Relaxed structures: Cs2HgClBr3

Films of Cs2HgClBr3 with (100) faces were cut to different thicknesses. Each has the bulk's composition, and bare surfaces. Indices refer to the conventional cell of the ordered crystal (Immm). On the tetragonal axes of the simpler crystal in which Cl and Br aren't told apart, (100) is of the type {100}. The in-plane lattice was held at the bulk's, and all atoms relaxed.

Cs2HgClBr3 (Immm), relaxed in HSE06:
{"group": "Immm", "cell": {"a": 5.598, "b": 5.688, "c": 17.47}, "sites": [["Br", "2d", 0, 0.5, 0], ["Br", "4i", 0, 0, 0.1543], ["Cl", "2b", 0, 0.5, 0.5], ["Cs", "4i", 0, 0, 0.3657], ["Hg", "2a", 0, 0, 0]]}

Cs2HgClBr3 (Immm), relaxed in PBEsol:
{"group": "Immm", "cell": {"a": 5.448, "b": 5.543, "c": 17.285}, "sites": [["Br", "2d", 0, 0.5, 0], ["Br", "4i", 0, 0, 0.1572], ["Cl", "2b", 0, 0.5, 0.5], ["Cs", "4i", 0, 0, 0.3647], ["Hg", "2a", 0, 0, 0]]}

The (100) surface of Cs2HgClBr3 (Immm), 5.4 Å film, relaxed in HSE06:
14
Lattice="17.4754 0 0 0 5.6895 0 0 0 15.7249" pbc="T T F"
Cl 0 0 5.901
Cs 2.398 2.845 6.539
Cs 15.078 2.845 6.539
Br 8.738 0 6.6
Br 6.108 2.845 6.887
Br 11.368 2.845 6.887
Hg 8.738 2.845 7.146
Hg 0 0 8.579
Br 2.63 0 8.838
Br 14.845 0 8.838
Br 0 2.845 9.125
Cs 6.34 0 9.186
Cs 11.135 0 9.186
Cl 8.738 2.845 9.824

The (100) surface of Cs2HgClBr3 (Immm), 5.4 Å film, relaxed in PBEsol:
14
Lattice="17.2857 0 0 0 5.5432 0 0 0 15.7249" pbc="T T F"
Cl 0 0 5.97
Br 8.643 0 6.506
Cs 2.344 2.772 6.623
Cs 14.942 2.772 6.623
Br 5.997 2.772 6.867
Br 11.289 2.772 6.867
Hg 8.643 2.772 7.104
Hg 0 0 8.621
Br 2.646 0 8.858
Br 14.64 0 8.858
Cs 6.299 0 9.102
Cs 10.987 0 9.102
Br 0 2.772 9.219
Cl 8.643 2.772 9.755

The (100) surface of Cs2HgClBr3 (Immm), 5.4 Å film, relaxed in r2SCAN:
14
Lattice="17.5533 0 0 0 5.6142 0 0 0 15.7249" pbc="T T F"
Cl 0 0 5.941
Br 8.777 0 6.518
Cs 2.383 2.807 6.556
Cs 15.17 2.807 6.556
Br 6.112 2.807 6.872
Br 11.441 2.807 6.872
Hg 8.777 2.807 7.092
Hg 0 0 8.633
Br 2.664 0 8.853
Br 14.889 0 8.853
Cs 6.393 0 9.169
Cs 11.16 0 9.169
Br 0 2.807 9.207
Cl 8.777 2.807 9.784

The (100) surface of Cs2HgClBr3 (Immm), 8.2 Å film, relaxed in HSE06:
21
Lattice="17.4754 0 0 0 5.6895 0 0 0 18.4498" pbc="T T F"
Br 8.738 0 6.219
Br 6.107 2.845 6.41
Br 11.368 2.845 6.41
Hg 8.738 2.845 6.476
Cl 0 0 6.631
Cs 2.583 2.845 6.764
Cs 14.893 2.845 6.764
Hg 0 0 9.225
Br 2.9 0 9.225
Cs 6.578 0 9.225
Cs 10.898 0 9.225
Br 14.575 0 9.225
Br 0 2.845 9.225
Cl 8.738 2.845 9.225
Cs 2.583 2.845 11.685
Cs 14.893 2.845 11.685
Cl 0 0 11.819
Br 6.107 2.845 12.04
Hg 8.738 2.845 11.974
Br 11.368 2.845 12.04
Br 8.738 0 12.231

The (100) surface of Cs2HgClBr3 (Immm), 8.2 Å film, relaxed in PBEsol:
21
Lattice="17.2857 0 0 0 5.5432 0 0 0 18.4498" pbc="T T F"
Br 8.643 0 6.221
Br 5.993 2.772 6.546
Hg 8.643 2.772 6.53
Br 11.293 2.772 6.546
Cl 0 0 6.611
Cs 2.524 2.772 6.801
Cs 14.762 2.772 6.801
Hg 0 0 9.225
Br 2.856 0 9.225
Cs 6.5 0 9.225
Cs 10.785 0 9.225
Br 14.43 0 9.225
Br 0 2.772 9.225
Cl 8.643 2.772 9.225
Cs 2.524 2.772 11.649
Cs 14.762 2.772 11.649
Cl 0 0 11.839
Br 5.993 2.772 11.904
Hg 8.643 2.772 11.92
Br 11.293 2.772 11.904
Br 8.643 0 12.229

The (100) surface of Cs2HgClBr3 (Immm), 8.2 Å film, relaxed in r2SCAN:
21
Lattice="17.5533 0 0 0 5.6142 0 0 0 18.4498" pbc="T T F"
Br 8.777 0 6.164
Br 6.108 2.807 6.515
Hg 8.777 2.807 6.496
Br 11.445 2.807 6.515
Cl 0 0 6.592
Cs 2.565 2.807 6.75
Cs 14.989 2.807 6.75
Hg 0 0 9.225
Br 2.895 0 9.225
Cs 6.597 0 9.225
Cs 10.956 0 9.225
Br 14.658 0 9.225
Br 0 2.807 9.225
Cl 8.777 2.807 9.225
Cs 2.565 2.807 11.7
Cs 14.989 2.807 11.7
Cl 0 0 11.858
Br 6.108 2.807 11.935
Br 11.445 2.807 11.935
Hg 8.777 2.807 11.954
Br 8.777 0 12.286

The (100) surface of Cs2HgClBr3 (Immm), 10.9 Å film, relaxed in HSE06:
28
Lattice="17.4754 0 0 0 5.6895 0 0 0 21.1747" pbc="T T F"
Cl 0 0 6.242
Br 8.738 0 6.362
Cs 2.489 2.845 6.613
Cs 14.986 2.845 6.613
Br 6.136 2.845 6.652
Hg 8.738 2.845 6.717
Br 11.339 2.845 6.652
Hg 0 0 8.896
Br 2.796 0 8.948
Br 14.68 0 8.948
Br 0 2.845 9.1
Cs 6.44 0 9.188
Cs 11.036 0 9.188
Cl 8.738 2.845 9.565
Cl 0 0 11.609
Cs 2.298 2.845 11.987
Cs 15.178 2.845 11.987
Br 8.738 0 12.074
Br 5.942 2.845 12.227
Br 11.534 2.845 12.227
Hg 8.738 2.845 12.279
Hg 0 0 14.458
Br 2.601 0 14.523
Br 14.874 0 14.523
Cs 6.248 0 14.562
Cs 11.227 0 14.562
Br 0 2.845 14.813
Cl 8.738 2.845 14.932

The (100) surface of Cs2HgClBr3 (Immm), 10.9 Å film, relaxed in PBEsol:
28
Lattice="17.2857 0 0 0 5.5432 0 0 0 21.1747" pbc="T T F"
Cl 0 0 6.295
Br 8.643 0 6.366
Cs 2.445 2.772 6.725
Br 6.018 2.772 6.739
Br 11.268 2.772 6.739
Cs 14.841 2.772 6.725
Hg 8.643 2.772 6.79
Hg 0 0 8.925
Br 2.781 0 9.02
Br 14.505 0 9.02
Cs 6.373 0 9.172
Cs 10.913 0 9.172
Br 0 2.772 9.19
Cl 8.643 2.772 9.539
Cl 0 0 11.635
Br 8.643 0 11.985
Cs 2.27 2.772 12.003
Cs 15.016 2.772 12.003
Br 5.862 2.772 12.155
Hg 8.643 2.772 12.249
Br 11.423 2.772 12.155
Hg 0 0 14.385
Br 2.625 0 14.436
Br 14.661 0 14.436
Cs 6.198 0 14.45
Cs 11.088 0 14.45
Br 0 2.772 14.809
Cl 8.643 2.772 14.88

The (100) surface of Cs2HgClBr3 (Immm), 10.9 Å film, relaxed in r2SCAN:
28
Lattice="17.5533 0 0 0 5.6142 0 0 0 21.1747" pbc="T T F"
Cl 0 0 6.261
Br 8.777 0 6.339
Cs 2.503 2.807 6.637
Cs 15.05 2.807 6.637
Br 6.139 2.807 6.704
Hg 8.777 2.807 6.739
Br 11.415 2.807 6.704
Hg 0 0 8.917
Br 2.823 0 9.007
Br 14.731 0 9.007
Br 0 2.807 9.119
Cs 6.467 0 9.21
Cs 11.087 0 9.21
Cl 8.777 2.807 9.547
Cl 0 0 11.628
Cs 2.31 2.807 11.965
Cs 15.243 2.807 11.965
Br 8.777 0 12.056
Br 5.954 2.807 12.168
Br 11.599 2.807 12.168
Hg 8.777 2.807 12.257
Hg 0 0 14.435
Br 2.638 0 14.47
Cs 6.273 0 14.537
Cs 11.28 0 14.537
Br 14.915 0 14.47
Br 0 2.807 14.836
Cl 8.777 2.807 14.913

The (100) surface of Cs2HgClBr3 (Immm), 13.6 Å film, relaxed in HSE06:
35
Lattice="17.4754 0 0 0 5.6895 0 0 0 23.8996" pbc="T T F"
Br 8.738 0 6.177
Cl 0 0 6.333
Br 6.109 2.845 6.422
Br 11.366 2.845 6.422
Hg 8.738 2.845 6.473
Cs 2.456 2.845 6.642
Cs 15.019 2.845 6.642
Hg 0 0 9.064
Br 2.716 0 9.121
Cs 6.469 0 9.067
Cs 11.006 0 9.067
Br 14.76 0 9.121
Br 0 2.845 9.208
Cl 8.738 2.845 9.247
Cl 0 0 11.95
Br 8.738 0 11.95
Cs 2.39 2.845 11.95
Br 5.992 2.845 11.95
Hg 8.738 2.845 11.95
Br 11.484 2.845 11.95
Cs 15.085 2.845 11.95
Br 0 2.845 14.692
Cl 8.738 2.845 14.653
Hg 0 0 14.836
Br 2.716 0 14.779
Cs 6.469 0 14.833
Cs 11.006 0 14.833
Br 14.76 0 14.779
Cs 2.456 2.845 17.258
Cs 15.019 2.845 17.258
Hg 8.738 2.845 17.426
Br 6.109 2.845 17.478
Br 11.366 2.845 17.478
Cl 0 0 17.566
Br 8.738 0 17.723

The (100) surface of Cs2HgClBr3 (Immm), 13.6 Å film, relaxed in PBEsol:
35
Lattice="17.2857 0 0 0 5.5432 0 0 0 23.8996" pbc="T T F"
Br 8.643 0 6.224
Cl 0 0 6.477
Br 5.997 2.772 6.582
Hg 8.643 2.772 6.576
Br 11.289 2.772 6.582
Cs 2.438 2.772 6.815
Cs 14.848 2.772 6.815
Cs 6.404 0 9.124
Cs 10.882 0 9.124
Hg 0 0 9.153
Br 2.743 0 9.215
Br 14.542 0 9.215
Br 0 2.772 9.316
Cl 8.643 2.772 9.289
Cl 0 0 11.95
Br 8.643 0 11.95
Cs 2.396 2.772 11.95
Br 5.897 2.772 11.95
Hg 8.643 2.772 11.95
Br 11.388 2.772 11.95
Cs 14.89 2.772 11.95
Br 0 2.772 14.583
Cl 8.643 2.772 14.61
Hg 0 0 14.746
Br 2.743 0 14.684
Br 14.542 0 14.684
Cs 6.404 0 14.776
Cs 10.882 0 14.776
Cs 2.438 2.772 17.085
Cs 14.848 2.772 17.085
Br 5.997 2.772 17.318
Hg 8.643 2.772 17.323
Br 11.289 2.772 17.318
Cl 0 0 17.422
Br 8.643 0 17.675

The (100) surface of Cs2HgClBr3 (Immm), 13.6 Å film, relaxed in r2SCAN:
35
Lattice="17.5533 0 0 0 5.6142 0 0 0 23.8996" pbc="T T F"
Br 8.777 0 6.159
Cl 0 0 6.407
Br 6.113 2.807 6.514
Hg 8.777 2.807 6.511
Br 11.44 2.807 6.514
Cs 2.477 2.807 6.708
Cs 15.077 2.807 6.708
Hg 0 0 9.119
Cs 6.491 0 9.104
Cs 11.062 0 9.104
Br 2.766 0 9.179
Br 14.787 0 9.179
Br 0 2.807 9.257
Cl 8.777 2.807 9.266
Cl 0 0 11.95
Br 8.777 0 11.95
Cs 2.426 2.807 11.95
Br 5.998 2.807 11.95
Hg 8.777 2.807 11.95
Br 11.555 2.807 11.95
Cs 15.127 2.807 11.95
Br 0 2.807 14.643
Cl 8.777 2.807 14.634
Br 2.766 0 14.721
Br 14.787 0 14.721
Hg 0 0 14.781
Cs 6.491 0 14.796
Cs 11.062 0 14.796
Cs 2.477 2.807 17.192
Cs 15.077 2.807 17.192
Br 6.113 2.807 17.386
Hg 8.777 2.807 17.388
Br 11.44 2.807 17.386
Cl 0 0 17.493
Br 8.777 0 17.74
